Relaxed structures: Y2Ir3GaSi4

One point defect at a time was put into Y2Ir3GaSi4: Si vacancy (site 3 of 3); Ga-on-Ir antisite (5-fold site). The perfect cell has 30 atoms. Its lattice was held, and the atoms relaxed.

A neutral Ga-on-Ir antisite (5-fold site) in Y2Ir3GaSi4 (P-4m2), 30-atom cell, relaxed in r2SCAN:
30
Lattice="4.0831 4.0831 0 -4.0831 8.1662 0 0 0 10.0979" pbc="T T T"
Ir -0.035 4.204 0.005
Ga 1.895 6.153 0.022
Ga -1.895 10.18 0.022
Ir 0.035 12.128 0.005
Si 2.042 4.083 1.443
Si -2.02 8.153 1.462
Si 2.02 8.179 1.462
Y 0 2.042 2.418
Y -0.013 6.141 2.584
Y 0.013 10.192 2.584
Ir -1.998 4.056 3.804
Ir 2.042 4.083 3.809
Ir -2.085 8.193 3.804
Si 2.021 2.049 5.021
Si 0.01 4.07 5.038
Si 4.074 4.096 5.038
Si -2.042 6.125 5.043
Si 2.062 6.118 5.021
Si 0 8.166 5.024
Ir 0.032 6.114 6.263
Ir -0.032 10.218 6.263
Ga 0 2.042 6.538
Y -2.032 4.084 7.468
Y 2.042 4.083 7.527
Y -2.051 8.166 7.468
Si -0.038 6.16 8.587
Si 0.038 10.173 8.587
Si 0 2.042 8.931
Ga -2.042 6.125 10.074
Ir 0 8.166 10.059

A neutral Ga-on-Ir antisite (5-fold site) in Y2Ir3GaSi4 (P-4m2), 30-atom cell, relaxed in PBEsol:
30
Lattice="4.0638 4.0638 0 -4.0638 8.1276 0 0 0 10.0575" pbc="T T T"
Ir -0.047 4.201 0.006
Ga 1.872 6.132 0.02
Ga -1.872 10.123 0.02
Ir 0.047 12.054 0.006
Si 2.032 4.064 1.424
Si -2.006 8.114 1.46
Si 2.006 8.141 1.46
Y 0 2.032 2.391
Y -0.009 6.11 2.574
Y 0.009 10.146 2.574
Ir -1.986 4.038 3.79
Ir 2.032 4.064 3.78
Ir -2.078 8.154 3.79
Si -0.016 0.032 5.022
Si 1.992 2.043 5.003
Si 0.016 4.032 5.022
Si -2.032 6.096 5.024
Si 2.072 6.085 5.003
Si 0 8.128 5
Ir 0.039 6.081 6.227
Ir -0.039 10.174 6.227
Ga 0 2.032 6.542
Y -2.02 4.062 7.438
Y -2.044 8.129 7.438
Y 2.032 4.064 7.514
Si -0.043 6.138 8.538
Si 0.043 10.117 8.538
Si 0 2.032 8.92
Ga -2.032 6.096 10.032
Ir 0 8.128 10.018
